Relaxed structures from a DFT study of interstitial Pt in ZrO2 (P21/c)

They can include metastable forms and reference structures, such as a clean host or a free molecule. Learned potentials proposed many of the starting structures, and made any amorphous part.

A periodic cell (O48PtZr24, charge +4), relaxed in r2SCAN:
73
Lattice="6.0144 -5.2253 -5.2696 6.0144 5.2253 -5.2696 3.4302 0 10.5104" pbc="T T T"
O 8.612 1 -7.225
Zr 10.334 -0.152 -7.115
Zr 7.338 -2.794 -6.359
Zr 7.372 2.402 -6.439
O 9.005 -1.363 -5.916
O 10.831 1.341 -5.561
O 6.304 3.944 -5.151
O 6.249 -1.271 -5.125
O 11.252 -1.138 -5.028
Pt 9.632 0.077 -4.576
O 8.198 -3.545 -4.526
O 8.237 1.51 -4.48
Zr 9.92 -2.632 -4.074
Zr 6.753 0.168 -3.683
Zr 12.304 0.194 -3.66
O 8.541 -1.048 -3.367
O 10.37 1.179 -3.033
O 5.439 -3.879 -2.828
O 5.332 1.332 -2.74
O 10.94 -1.415 -2.467
O 5.813 -1.341 -2.493
O 5.863 3.85 -2.544
O 7.743 -4.3 -1.865
O 7.711 0.875 -1.869
O 12.814 0.879 -1.811
O 2.589 1.026 -1.846
Zr 4.218 -0.19 -1.512
Zr 14.632 -0.23 -1.487
Zr 9.44 -0.276 -1.444
Zr 6.555 -2.826 -1.132
Zr 6.579 2.342 -1.14
O 8.212 -1.716 -0.79
O 8.177 3.555 -0.754
O 2.996 -1.635 -0.718
O 10.106 1.283 -0.19
O 4.954 1.325 -0.113
O 10.548 -1.287 0.132
O 5.412 -1.229 0.106
O 7.241 -3.494 0.774
O 7.284 1.726 0.777
O 12.441 1.717 0.784
Zr 9.022 -2.42 1.123
Zr 3.878 -2.235 1.093
Zr 9.028 2.816 1.087
Zr 0.972 0.212 1.491
Zr 6.176 0.193 1.533
Zr 11.195 0.229 1.476
O 12.906 -0.939 1.743
O 7.828 -0.925 1.843
O 2.623 -0.932 1.891
O 7.865 4.3 1.88
O 9.645 -3.883 2.532
O 4.552 1.226 2.549
O 9.647 1.334 2.481
O 10.162 -1.328 2.747
O 10.162 3.883 2.739
O 4.981 -1.428 2.751
O 6.886 0.887 3.415
Zr 8.591 -0.202 3.729
Zr 3.416 -0.234 3.78
Zr 5.722 -2.767 4.222
Zr 5.682 2.362 4.175
O 7.387 3.498 4.443
O 7.38 -1.691 4.484
O 9.261 -3.935 5.121
O 9.286 1.288 5.148
O 4.071 1.267 5.167
O 4.562 -1.274 5.383
O 6.446 1.683 6.033
Zr 8.141 2.801 6.309
Zr 8.108 -2.382 6.369
Zr 5.217 0.24 6.797
O 6.917 -0.896 7.131

A periodic cell (O48PtZr24, charge +4, atomic moments summing to 1.9 μB), relaxed in r2SCAN:
73
Lattice="6.0144 -5.2253 -5.2696 6.0144 5.2253 -5.2696 3.4302 0 10.5104" pbc="T T T"
O 8.482 0.865 -7.054
Zr 10.167 -0.235 -6.734
O 9.04 -1.795 -6.059
O 10.93 1.249 -5.345
O 6.271 -1.251 -5.206
O 11.411 -1.287 -5.16
O 6.302 3.999 -5.155
O 8.161 1.793 -4.492
O 8.093 -3.546 -4.399
Zr 9.954 2.702 -4.152
Zr 9.925 -2.36 -4.132
Zr 7.033 0.234 -3.817
Zr 12.12 0.187 -3.738
Zr 6.583 -5.009 -3.536
O 8.718 -0.867 -3.496
O 5.433 1.348 -2.799
O 5.209 -3.825 -2.651
O 10.527 1.317 -2.741
O 5.978 -1.402 -2.631
O 11.022 -1.356 -2.525
O 5.754 3.876 -2.482
O 7.639 -4.398 -1.839
O 7.667 0.83 -1.833
O 2.633 0.883 -1.752
O 12.843 0.871 -1.824
Zr 4.604 -0.217 -1.747
Zr 14.553 -0.197 -1.564
Zr 9.419 -0.227 -1.522
Zr 6.534 -2.839 -1.069
Zr 6.561 2.414 -1.115
O 3.094 -1.681 -0.883
O 8.257 3.475 -0.898
O 8.264 -1.778 -0.844
O 4.884 1.225 -0.126
O 10.059 1.27 -0.136
O 5.432 -1.296 0.045
Pt 2.586 -0.001 -0.007
O 10.572 -1.271 0.096
O 7.267 -3.501 0.807
O 7.199 1.769 0.794
O 12.367 1.776 0.804
Zr 8.988 -2.392 1.083
Zr 8.978 2.815 1.073
Zr 6.078 0.195 1.524
Zr 11.211 0.225 1.483
O 2.54 -0.884 1.739
O 7.787 -0.872 1.784
O 12.965 -0.831 1.793
O 7.838 4.36 1.791
O 9.704 -3.88 2.533
O 4.454 1.332 2.506
O 9.608 1.354 2.485
O 4.911 -1.346 2.697
O 10.104 -1.319 2.701
O 10.162 3.892 2.723
O 6.778 0.863 3.438
Zr 8.51 -0.189 3.698
Zr 3.427 -0.176 3.751
Zr 5.627 -2.835 4.146
Zr 10.676 -2.703 4.111
Zr 10.706 2.359 4.091
Zr 5.638 2.408 4.156
O 7.349 -1.727 4.421
O 7.417 3.455 4.436
O 4.066 1.258 5.147
O 9.219 1.285 5.12
O 9.184 -3.93 5.184
O 4.536 -1.259 5.352
O 6.36 1.749 6.128
Zr 8.082 -2.388 6.298
Zr 8.056 2.81 6.344
Zr 5.175 0.175 6.748
O 6.977 -0.828 7.068

A periodic cell (O48PtZr24, charge +2), relaxed in r2SCAN:
73
Lattice="6.0144 -5.2253 -5.2696 6.0144 5.2253 -5.2696 3.4302 0 10.5104" pbc="T T T"
O 8.492 0.882 -7.058
Zr 10.185 -0.224 -6.733
Zr 7.278 -2.765 -6.373
Zr 7.297 2.387 -6.385
O 9.051 -1.77 -6.06
O 10.929 1.27 -5.353
O 6.269 -1.268 -5.199
O 11.419 -1.26 -5.153
O 6.147 3.926 -5.109
O 8.148 1.776 -4.486
O 8.058 -3.476 -4.385
Zr 9.903 -2.385 -4.163
Zr 9.926 2.765 -4.177
Zr 7.016 0.222 -3.817
Zr 12.106 0.202 -3.738
Zr 6.628 -5.051 -3.588
O 8.718 -0.869 -3.494
O 5.435 1.345 -2.819
O 10.516 1.333 -2.755
O 5.227 -3.841 -2.676
O 5.962 -1.393 -2.61
O 11.002 -1.361 -2.533
O 5.749 3.873 -2.467
O 7.616 -4.412 -1.81
O 7.685 0.84 -1.845
O 2.652 0.919 -1.791
O 12.831 0.867 -1.819
Zr 4.557 -0.188 -1.7
Zr 9.424 -0.229 -1.534
Zr 14.537 -0.227 -1.528
Zr 6.526 -2.844 -1.087
Zr 6.566 2.409 -1.118
O 3.113 -1.713 -0.875
O 8.279 3.487 -0.862
O 8.261 -1.779 -0.849
O 5.039 1.29 -0.173
O 10.071 1.269 -0.139
Pt 2.594 0.022 0.003
O 5.452 -1.28 0.051
O 10.56 -1.271 0.101
O 7.253 -3.483 0.824
O 7.285 1.763 0.806
O 12.375 1.765 0.799
Zr 8.991 -2.4 1.091
Zr 9.002 2.834 1.085
Zr 6.092 0.224 1.488
Zr 11.207 0.227 1.494
O 2.533 -0.9 1.78
O 7.802 -0.866 1.773
O 12.94 -0.852 1.811
O 7.828 4.36 1.804
O 9.693 -3.887 2.536
O 4.464 1.326 2.479
O 9.63 1.359 2.492
O 4.926 -1.342 2.692
O 10.113 -1.335 2.717
O 10.15 3.898 2.752
O 6.789 0.866 3.418
Zr 3.407 -0.186 3.73
Zr 8.524 -0.202 3.696
Zr 5.625 -2.831 4.138
Zr 5.612 2.387 4.141
O 7.358 -1.739 4.408
O 7.327 3.465 4.425
O 4.032 1.256 5.141
O 9.213 1.26 5.108
O 9.165 -3.953 5.174
O 4.567 -1.256 5.36
O 6.344 1.72 6.081
Zr 8.095 -2.388 6.311
Zr 8.046 2.809 6.345
Zr 5.192 0.181 6.771
O 6.989 -0.837 7.051

A periodic cell (O48PtZr24), relaxed in r2SCAN:
73
Lattice="6.0144 -5.2253 -5.2696 6.0144 5.2253 -5.2696 3.4302 0 10.5104" pbc="T T T"
O 8.552 0.867 -7.103
Zr 10.304 -0.295 -6.898
Zr 7.379 -2.852 -6.393
Zr 7.355 2.408 -6.37
O 9.224 -1.965 -6.294
O 10.883 1.26 -5.393
O 6.265 -1.28 -5.15
O 11.619 -1.347 -5.239
O 6.264 3.99 -5.197
O 8.146 -3.5 -4.511
Pt 9.335 0.222 -4.475
Zr 9.917 -2.419 -4.262
O 7.902 1.998 -4.313
Zr 6.781 0.198 -3.688
Zr 12.083 0.181 -3.719
O 8.436 -1.146 -3.336
O 5.366 -3.887 -2.752
O 5.298 1.344 -2.724
O 10.594 1.475 -2.661
O 5.887 3.858 -2.6
O 5.793 -1.349 -2.488
O 10.987 -1.331 -2.505
O 7.679 -4.331 -1.827
O 2.468 0.766 -1.797
O 7.699 0.821 -1.844
O 12.854 0.852 -1.813
Zr 14.578 -0.218 -1.559
Zr 4.23 -0.228 -1.503
Zr 9.423 -0.244 -1.499
Zr 6.505 -2.832 -1.089
Zr 6.541 2.389 -1.142
O 8.303 3.447 -0.886
O 3.1 -1.786 -0.804
O 8.21 -1.734 -0.783
O 4.96 1.235 -0.114
O 10.077 1.24 -0.103
O 5.405 -1.277 0.141
O 10.549 -1.286 0.109
O 7.231 -3.502 0.802
O 7.294 1.713 0.782
O 12.397 1.753 0.812
Zr 8.976 -2.409 1.107
Zr 8.996 2.818 1.082
Zr 3.822 -2.281 1.176
Zr 0.921 0.248 1.498
Zr 6.093 0.227 1.531
Zr 11.21 0.218 1.511
O 12.974 -0.85 1.719
O 7.808 -0.889 1.816
O 2.697 -0.749 1.793
O 7.815 4.339 1.79
O 9.644 -3.889 2.498
O 9.641 1.337 2.511
O 4.528 1.383 2.509
O 10.148 -1.349 2.729
O 10.143 3.858 2.716
O 4.988 -1.27 2.766
O 6.837 0.869 3.448
Zr 3.406 -0.179 3.743
Zr 8.565 -0.229 3.721
Zr 5.653 -2.809 4.174
Zr 5.648 2.393 4.152
O 7.392 -1.755 4.423
O 7.387 3.459 4.405
O 9.211 -3.949 5.131
O 4.06 1.272 5.145
O 9.189 1.253 5.131
O 4.562 -1.27 5.375
O 6.385 1.752 6.085
Zr 8.117 -2.414 6.349
Zr 8.14 2.83 6.316
Zr 5.218 0.205 6.774
O 6.96 -0.861 7.043

A periodic cell (O48PtZr24, charge +1, atomic moments summing to 0.9 μB), relaxed in r2SCAN:
73
Lattice="6.0144 -5.2253 -5.2696 6.0144 5.2253 -5.2696 3.4302 0 10.5104" pbc="T T T"
O 8.483 0.84 -7.057
Zr 10.199 -0.223 -6.739
Zr 7.303 -2.79 -6.368
Zr 7.33 2.39 -6.385
O 9.059 -1.765 -6.055
O 10.928 1.264 -5.353
O 6.268 -1.261 -5.203
O 11.414 -1.26 -5.145
O 6.15 3.916 -5.106
O 8.14 1.762 -4.49
O 7.993 -3.376 -4.321
Zr 9.869 -2.386 -4.16
Zr 9.897 2.793 -4.18
Zr 7.004 0.22 -3.815
Zr 12.096 0.206 -3.739
Zr 6.683 -5.059 -3.577
O 8.726 -0.83 -3.494
O 5.436 1.34 -2.821
O 10.514 1.346 -2.755
O 5.243 -3.855 -2.682
O 5.943 -1.383 -2.604
O 10.994 -1.358 -2.537
O 5.751 3.87 -2.464
O 2.682 1.017 -1.943
O 7.621 -4.411 -1.78
O 7.686 0.852 -1.835
O 12.817 0.852 -1.808
Zr 4.5 -0.187 -1.713
Zr 9.419 -0.221 -1.534
Zr 14.541 -0.227 -1.526
Zr 6.513 -2.84 -1.09
Zr 6.561 2.412 -1.109
O 3.144 -1.784 -0.915
O 8.259 -1.777 -0.855
O 8.259 3.492 -0.795
O 5.037 1.296 -0.177
O 10.07 1.268 -0.135
Pt 2.603 0.068 0.017
O 5.452 -1.272 0.051
O 10.562 -1.272 0.095
O 7.242 -3.469 0.832
O 7.28 1.762 0.823
O 12.376 1.766 0.809
Zr 8.99 -2.402 1.087
Zr 9.002 2.839 1.103
Zr 6.09 0.221 1.484
Zr 11.213 0.218 1.495
O 7.814 -0.856 1.762
O 12.942 -0.862 1.799
O 7.825 4.368 1.809
O 2.512 -1.009 1.92
O 9.668 -3.891 2.535
O 4.458 1.323 2.478
O 9.639 1.355 2.496
O 4.955 -1.338 2.695
O 10.117 -1.349 2.713
O 10.156 3.902 2.752
O 6.791 0.855 3.415
Zr 3.403 -0.221 3.736
Zr 8.533 -0.208 3.695
Zr 5.628 -2.828 4.141
Zr 5.614 2.382 4.126
O 7.374 -1.76 4.394
O 7.334 3.46 4.407
O 4.031 1.258 5.143
O 9.216 1.257 5.103
O 9.158 -3.962 5.17
O 4.571 -1.263 5.357
O 6.361 1.719 6.017
Zr 8.11 -2.4 6.312
Zr 8.054 2.803 6.338
Zr 5.2 0.215 6.765
O 6.991 -0.838 7.013

A periodic cell (O48PtZr24, charge +3, atomic moments summing to 0.9 μB), relaxed in r2SCAN:
73
Lattice="6.0144 -5.2253 -5.2696 6.0144 5.2253 -5.2696 3.4302 0 10.5104" pbc="T T T"
O 8.48 0.872 -7.045
Zr 10.171 -0.228 -6.734
O 9.046 -1.793 -6.069
O 10.929 1.265 -5.352
O 6.27 -1.267 -5.198
O 11.42 -1.26 -5.157
O 6.151 3.934 -5.108
O 8.154 1.793 -4.481
O 8.093 -3.532 -4.402
Zr 9.926 -2.371 -4.161
Zr 9.953 2.722 -4.165
Zr 7.029 0.226 -3.817
Zr 12.121 0.193 -3.738
Zr 6.578 -5.041 -3.583
O 8.722 -0.87 -3.506
O 5.44 1.345 -2.814
O 10.526 1.322 -2.75
O 5.213 -3.835 -2.667
O 5.974 -1.393 -2.615
O 11.01 -1.359 -2.534
O 5.745 3.877 -2.467
O 7.631 -4.406 -1.853
O 7.683 0.836 -1.843
O 12.839 0.874 -1.82
Zr 4.608 -0.188 -1.698
O 2.655 0.897 -1.737
Zr 9.424 -0.231 -1.531
Zr 14.533 -0.228 -1.532
Zr 6.538 -2.85 -1.09
Zr 6.575 2.416 -1.117
O 8.265 -1.781 -0.851
O 3.092 -1.691 -0.875
O 8.282 3.494 -0.874
O 5.035 1.289 -0.173
O 10.071 1.27 -0.141
O 5.448 -1.285 0.048
Pt 2.587 0.002 -0.005
O 10.559 -1.271 0.101
O 7.262 -3.495 0.806
O 7.281 1.768 0.805
O 12.369 1.775 0.808
Zr 8.988 -2.398 1.086
Zr 9.001 2.83 1.083
Zr 6.097 0.226 1.491
Zr 11.207 0.229 1.491
O 2.518 -0.895 1.726
O 7.792 -0.874 1.778
O 12.945 -0.841 1.805
O 7.839 4.363 1.804
O 9.709 -3.882 2.54
O 4.459 1.327 2.475
O 9.621 1.358 2.493
O 4.908 -1.344 2.688
O 10.104 -1.324 2.71
O 10.157 3.898 2.755
O 6.778 0.862 3.423
Zr 3.416 -0.177 3.738
Zr 8.509 -0.195 3.697
Zr 5.628 -2.83 4.143
Zr 10.678 -2.722 4.125
Zr 5.614 2.393 4.146
Zr 10.704 2.371 4.121
O 7.354 -1.731 4.424
O 7.334 3.458 4.425
O 4.034 1.25 5.141
O 9.211 1.258 5.115
O 9.169 -3.943 5.18
O 4.568 -1.251 5.358
O 6.337 1.725 6.1
Zr 8.079 -2.378 6.319
Zr 8.041 2.807 6.347
Zr 5.185 0.176 6.761
O 6.982 -0.826 7.086

A periodic cell (O96PtZr48, charge +4, atomic moments summing to 1.9 μB), relaxed in r2SCAN:
145
Lattice="-4.2916 10.4506 -5.2504 -4.2916 -10.4506 -5.2504 -6.8758 0 10.5295" pbc="T T T"
Zr -8.019 0.231 -8.771
O -8.841 -1.329 -7.722
O -6.927 -4.331 -7.071
O -6.979 0.871 -7.071
Zr -10.45 -0.213 -6.687
Zr -8.106 -2.823 -6.328
Zr -8.128 2.454 -6.313
O -6.372 -1.72 -6.116
O -6.371 3.485 -6.067
O -4.532 -3.953 -5.366
O -4.534 1.271 -5.364
O -4.532 6.506 -5.356
O -4.56 -9.151 -5.304
O -9.676 1.268 -5.335
O -9.214 -1.268 -5.147
O -7.36 -3.462 -4.428
O -7.33 1.772 -4.435
O -7.379 6.987 -4.402
Zr -5.691 -7.578 -4.151
Zr -10.761 -2.453 -4.169
Zr -5.603 -2.405 -4.155
Zr -5.597 2.856 -4.137
Zr -5.69 8.03 -4.125
Zr -8.44 0.214 -3.794
Zr -8.549 -5.01 -3.719
Zr -3.393 -4.996 -3.715
Zr -3.388 0.22 -3.718
Zr -8.551 5.429 -3.703
Zr -3.385 5.453 -3.728
O -6.734 -0.84 -3.479
O -6.809 -6.057 -3.443
O -11.91 -0.87 -3.411
O -6.801 4.367 -3.442
O -10.049 1.33 -2.76
O -10.122 -3.896 -2.71
O -4.96 -3.873 -2.731
O -4.955 1.358 -2.728
O -4.96 6.586 -2.728
O -5.106 -9.033 -2.65
O -9.492 -1.417 -2.582
O -4.476 -6.554 -2.521
O -4.45 -1.345 -2.509
O -9.638 3.865 -2.503
O -4.465 3.904 -2.513
O -7.789 -4.393 -1.788
O -2.633 -4.352 -1.802
O -7.81 0.82 -1.794
O -2.63 0.883 -1.796
O -7.797 6.085 -1.789
Zr -10.87 -0.231 -1.71
O -12.839 0.879 -1.724
Zr -6.049 -5.44 -1.513
Zr -6.037 -0.221 -1.514
Zr -6.047 5.022 -1.528
Zr -8.906 -2.871 -1.081
Zr -3.82 -2.824 -1.103
Zr -8.908 2.421 -1.106
Zr -3.842 2.403 -1.096
Zr -9.001 7.595 -1.094
O -7.239 -6.987 -0.803
O -7.2 -1.77 -0.822
O -2.034 -1.758 -0.807
O -12.387 -1.687 -0.849
O -7.219 3.465 -0.83
O -2.097 3.499 -0.822
O -7.269 8.68 -0.796
O -10.547 -3.961 -0.082
O -5.379 -3.96 -0.101
O -10.593 1.228 -0.097
O -5.414 1.267 -0.103
O -10.557 6.481 -0.086
O -5.394 6.495 -0.101
Pt -12.883 0.001 0.024
O -10.066 -6.497 0.135
O -4.912 -6.495 0.12
O -10.037 -1.299 0.072
O -4.892 -1.266 0.122
O -10.065 3.946 0.125
O -4.927 3.961 0.12
O -8.208 -3.499 0.84
O -13.341 -3.446 0.82
O -8.272 1.758 0.826
O -3.105 1.77 0.84
O -8.226 6.966 0.836
O -8.226 -8.729 0.884
O -13.378 1.689 0.897
Zr -6.492 -7.627 1.096
Zr -11.54 -2.526 1.131
Zr -6.464 -2.403 1.114
Zr -6.486 2.824 1.122
Zr -11.571 2.889 1.16
Zr -9.366 -5.033 1.545
Zr -9.385 0.193 1.549
Zr -4.27 0.221 1.533
Zr -9.389 5.452 1.54
O -7.67 -6.118 1.839
O -12.925 -0.878 1.773
O -7.675 -0.883 1.815
O -2.497 -0.82 1.813
O -12.838 4.318 1.837
O -7.673 4.354 1.821
O -10.954 -3.897 2.541
O -5.841 -3.903 2.532
O -11.009 1.34 2.525
O -5.856 1.345 2.528
O -10.992 6.563 2.54
O -10.564 -1.352 2.725
O -5.351 -1.358 2.747
O -5.346 3.874 2.75
O -10.519 -6.553 2.757
O -10.482 3.889 2.758
O -10.465 9.112 2.774
O -8.658 -4.383 3.481
O -8.677 0.847 3.46
O -3.573 0.841 3.498
O -8.636 6.133 3.462
Zr -6.921 -5.452 3.747
Zr -6.918 -0.22 3.737
Zr -6.914 4.997 3.734
Zr -12.107 -5.416 3.753
Zr -12.054 -0.18 3.792
Zr -12.085 5 3.759
Zr -9.903 7.563 4.139
Zr -9.933 -7.923 4.167
Zr -9.821 -2.831 4.185
Zr -9.822 2.397 4.177
Zr -4.704 2.406 4.175
O -8.095 3.474 4.447
O -8.132 -7.004 4.478
O -8.099 -1.749 4.451
O -6.266 1.257 5.173
O -10.927 -6.489 5.38
O -10.917 -1.256 5.375
O -5.772 -1.27 5.384
O -10.917 3.971 5.384
O -10.88 9.224 5.396
O -9.088 -3.472 6.101
O -9.083 1.75 6.097
Zr -7.36 -2.396 6.372
Zr -7.361 2.832 6.364
Zr -5.128 0.181 6.757
O -8.505 -0.846 7.089
O -8.524 4.383 7.067
O -6.617 1.353 7.823
Zr -7.796 -0.192 9

A periodic cell (O96PtZr48, charge +2), relaxed in r2SCAN:
145
Lattice="-4.2916 10.4506 -5.2504 -4.2916 -10.4506 -5.2504 -6.8758 0 10.5295" pbc="T T T"
Zr -7.981 0.184 -8.816
O -8.85 -1.341 -7.704
O -6.929 -4.35 -7.064
O -6.999 0.844 -7.041
Zr -10.435 -0.219 -6.695
Zr -8.107 -2.833 -6.333
Zr -8.123 2.426 -6.33
O -6.369 -1.741 -6.106
O -6.37 3.475 -6.075
O -4.527 -3.958 -5.374
O -4.536 1.267 -5.382
O -4.545 6.473 -5.358
O -4.577 -9.177 -5.313
O -9.679 1.267 -5.346
O -9.211 -1.272 -5.136
O -4.172 9.145 -5.082
O -7.359 -3.469 -4.426
O -7.338 1.771 -4.431
O -7.399 6.951 -4.433
Zr -5.671 -7.596 -4.15
Zr -10.766 -2.432 -4.152
Zr -5.604 -2.406 -4.161
Zr -5.603 2.847 -4.144
Zr -5.702 8.023 -4.129
Zr -8.455 0.214 -3.787
Zr -8.546 -5.007 -3.714
Zr -3.382 -5.008 -3.727
Zr -3.387 0.214 -3.725
Zr -8.556 5.424 -3.708
Zr -3.385 5.445 -3.731
O -6.748 -0.85 -3.477
O -6.811 -6.074 -3.442
O -11.894 -0.856 -3.435
O -6.804 4.357 -3.439
O -10.041 1.334 -2.778
O -5.088 -9.06 -2.672
O -10.124 -3.89 -2.709
O -4.966 -3.889 -2.745
O -4.954 1.349 -2.74
O -4.958 6.576 -2.731
O -9.51 -1.397 -2.56
O -4.474 -6.567 -2.523
O -4.467 -1.353 -2.518
O -9.641 3.868 -2.501
O -4.47 3.891 -2.514
O -7.788 -4.384 -1.79
O -2.64 -4.37 -1.814
O -7.782 0.84 -1.806
O -12.822 0.907 -1.767
O -2.637 0.873 -1.799
O -7.794 6.089 -1.794
Zr -10.91 -0.193 -1.666
Zr -6.053 -5.451 -1.518
Zr -6.038 -0.224 -1.517
Zr -6.043 5.02 -1.524
Zr -8.926 -2.861 -1.082
Zr -3.843 -2.846 -1.111
Zr -8.898 2.42 -1.103
Zr -3.832 2.397 -1.098
Zr -8.995 7.598 -1.087
O -7.241 -6.986 -0.805
O -7.21 -1.764 -0.822
O -2.123 -1.763 -0.826
O -12.364 -1.735 -0.848
O -7.201 3.494 -0.799
O -2.09 3.487 -0.822
O -7.263 8.677 -0.798
O -10.549 -3.956 -0.083
O -5.414 -3.972 -0.105
O -10.426 1.298 -0.149
O -5.399 1.266 -0.107
O -10.561 6.491 -0.085
O -5.394 6.494 -0.1
Pt -12.883 0.003 0.027
O -10.072 -6.498 0.142
O -4.913 -6.501 0.117
O -10.021 -1.281 0.081
O -4.907 -1.273 0.125
O -10.053 3.972 0.127
O -4.894 3.965 0.123
O -13.359 -3.466 0.831
O -8.216 -3.494 0.84
O -8.184 1.756 0.845
O -3.096 1.757 0.839
O -8.226 6.967 0.841
O -8.227 -8.719 0.872
O -13.407 1.739 0.903
Zr -6.491 -7.624 1.102
Zr -11.575 -2.475 1.117
Zr -6.474 -2.403 1.116
Zr -6.465 2.84 1.129
Zr -11.582 2.86 1.121
Zr -9.382 -5.024 1.548
Zr -9.371 0.225 1.515
Zr -4.269 0.218 1.535
Zr -9.395 5.454 1.548
O -7.67 -6.108 1.833
O -12.943 -0.908 1.816
O -7.669 -0.879 1.816
O -2.525 -0.846 1.824
O -12.818 4.331 1.82
O -7.667 4.364 1.833
O -10.968 -3.891 2.531
O -5.837 -3.897 2.532
O -10.997 1.331 2.497
O -5.84 1.347 2.537
O -10.989 6.571 2.546
O -10.551 -1.348 2.718
O -10.505 -6.566 2.766
O -5.353 -1.356 2.758
O -10.486 3.875 2.752
O -5.342 3.883 2.763
O -10.478 9.115 2.801
O -8.658 -4.368 3.474
O -3.559 0.846 3.494
O -8.668 0.854 3.454
O -8.655 6.119 3.477
Zr -6.922 -5.451 3.75
Zr -12.091 -5.432 3.749
Zr -6.92 -0.22 3.744
Zr -12.08 4.992 3.75
Zr -6.925 5.003 3.745
Zr -12.075 -0.191 3.761
Zr -9.899 -7.981 4.181
Zr -9.829 -2.826 4.17
Zr -9.824 2.39 4.168
Zr -4.703 2.4 4.18
Zr -9.893 7.586 4.178
O -8.115 -6.99 4.468
O -8.101 -1.743 4.454
O -8.095 3.468 4.453
O -6.263 1.255 5.178
O -10.926 -6.498 5.38
O -10.92 -1.26 5.369
O -5.772 -1.272 5.401
O -10.914 3.954 5.383
O -9.089 -3.473 6.094
O -9.082 1.737 6.094
Zr -7.36 -2.395 6.38
Zr -7.354 2.82 6.378
Zr -5.109 0.186 6.788
O -8.516 -0.86 7.094
O -8.525 4.363 7.074
O -6.631 1.342 7.83
Zr -7.812 -0.231 9.033

A periodic cell (O96PtZr48), relaxed in r2SCAN:
145
Lattice="-4.2916 10.4506 -5.2504 -4.2916 -10.4506 -5.2504 -6.8758 0 10.5295" pbc="T T T"
Zr -7.667 0.243 -8.986
O -8.77 -1.331 -7.759
O -6.919 0.908 -7.073
O -6.938 -4.355 -7.047
Zr -10.349 -0.218 -6.775
Zr -8.115 -2.821 -6.348
Zr -8.115 2.407 -6.344
O -6.388 -1.72 -6.08
O -6.403 3.519 -6.018
O -4.536 -9.168 -5.357
O -4.568 -3.958 -5.368
O -9.684 1.269 -5.367
O -4.547 1.302 -5.374
O -4.542 6.491 -5.339
O -9.22 -1.267 -5.133
O -7.371 -3.46 -4.423
O -7.37 1.749 -4.426
O -7.353 6.983 -4.435
Zr -5.629 -2.371 -4.164
Zr -5.646 -7.62 -4.15
Zr -10.791 -2.403 -4.142
Zr -5.634 2.842 -4.134
Zr -5.619 8.065 -4.147
Zr -8.549 -4.997 -3.721
Zr -3.55 -5.007 -3.678
Zr -8.543 0.21 -3.72
Zr -3.413 0.255 -3.733
Zr -8.532 5.447 -3.736
Zr -3.392 5.454 -3.717
O -6.81 -6.069 -3.45
O -6.803 -0.864 -3.451
O -11.958 -0.873 -3.447
O -6.799 4.377 -3.439
O -4.961 -9.093 -2.736
O -10.131 -3.88 -2.727
O -5.03 -3.855 -2.709
O -10.12 1.328 -2.736
O -4.977 1.355 -2.733
O -4.967 6.584 -2.728
O -9.597 3.85 -2.567
O -4.538 -6.553 -2.495
O -9.636 -1.35 -2.504
O -4.469 -1.334 -2.525
O -4.48 3.89 -2.506
O -7.823 -4.367 -1.784
O -2.647 -4.368 -1.816
O -12.973 0.798 -1.791
O -7.777 0.835 -1.807
O -2.661 0.881 -1.789
O -7.796 6.088 -1.796
Zr -6.099 -5.438 -1.491
Zr -11.207 -0.222 -1.514
Zr -6.05 -0.226 -1.518
Zr -6.055 5.012 -1.513
Zr -8.979 -2.822 -1.085
Zr -3.807 -2.818 -1.102
Zr -8.943 2.386 -1.113
Zr -3.835 2.405 -1.091
Zr -8.971 7.612 -1.083
O -12.263 3.269 -1
O -7.241 -6.996 -0.83
O -12.358 -1.76 -0.803
O -7.231 -1.752 -0.812
O -2.066 -1.743 -0.843
O -7.185 3.443 -0.839
O -2.096 3.481 -0.822
O -7.247 8.692 -0.828
O -10.546 -3.956 -0.087
O -5.39 -3.955 -0.102
O -10.513 1.238 -0.104
O -5.389 1.257 -0.101
O -5.4 6.497 -0.105
O -10.066 -6.492 0.127
O -4.917 -6.488 0.103
O -10.051 -1.276 0.136
O -4.903 -1.275 0.121
O -9.876 3.886 0.064
O -4.906 3.965 0.127
O -8.225 -8.698 0.841
O -8.219 -3.476 0.83
O -13.336 1.714 0.78
O -8.183 1.71 0.819
O -3.08 1.752 0.837
O -8.244 6.957 0.822
O -13.376 -3.469 0.863
Zr -11.575 2.806 1.032
Zr -6.477 -7.636 1.092
Zr -11.632 -2.389 1.132
Zr -6.484 -2.402 1.111
Zr -6.48 2.823 1.111
Zr -9.414 -4.993 1.537
Zr -9.383 0.216 1.54
Zr -4.256 0.213 1.536
Zr -9.408 5.415 1.574
O -7.656 -6.074 1.751
O -12.814 -0.858 1.828
O -7.661 -0.882 1.834
O -2.51 -0.858 1.8
O -7.668 4.338 1.825
O -13.065 4.097 1.959
O -10.986 -3.87 2.541
O -5.813 -3.891 2.521
O -5.827 1.337 2.529
O -10.951 1.36 2.521
O -10.897 6.708 2.637
O -5.338 3.875 2.749
O -10.484 -6.549 2.76
O -5.337 -1.355 2.759
O -10.489 -1.337 2.767
O -10.518 3.892 2.784
O -8.641 -4.335 3.435
O -8.647 0.865 3.475
O -3.506 0.858 3.461
O -8.637 6.085 3.481
Zr -6.895 -5.511 3.641
Zr -12.074 -5.446 3.75
Zr -12.071 -0.193 3.741
Zr -6.915 -0.219 3.746
Zr -6.912 5.007 3.744
Zr -12.073 5.002 3.794
Zr -9.812 -8.064 4.144
Zr -9.844 -2.804 4.177
Zr -9.83 2.402 4.17
Zr -4.693 2.39 4.16
Zr -9.816 7.647 4.202
O -8.096 3.48 4.448
O -8.097 -1.746 4.474
O -6.325 -3.96 5.154
O -6.266 1.27 5.16
O -10.944 -6.493 5.385
O -5.777 -1.265 5.397
O -10.953 -1.217 5.366
O -10.934 3.968 5.399
O -10.921 9.196 5.401
Pt -7.874 -4.991 6.071
O -9.105 1.782 6.104
O -9.301 -3.203 6.232
Zr -7.372 -2.269 6.444
Zr -7.349 2.845 6.373
Zr -5.107 0.227 6.795
O -8.503 -0.735 7.074
O -8.528 4.37 7.079
O -6.686 1.38 7.794
O -6.212 -1.276 8.035
Zr -7.785 -0.172 9.03
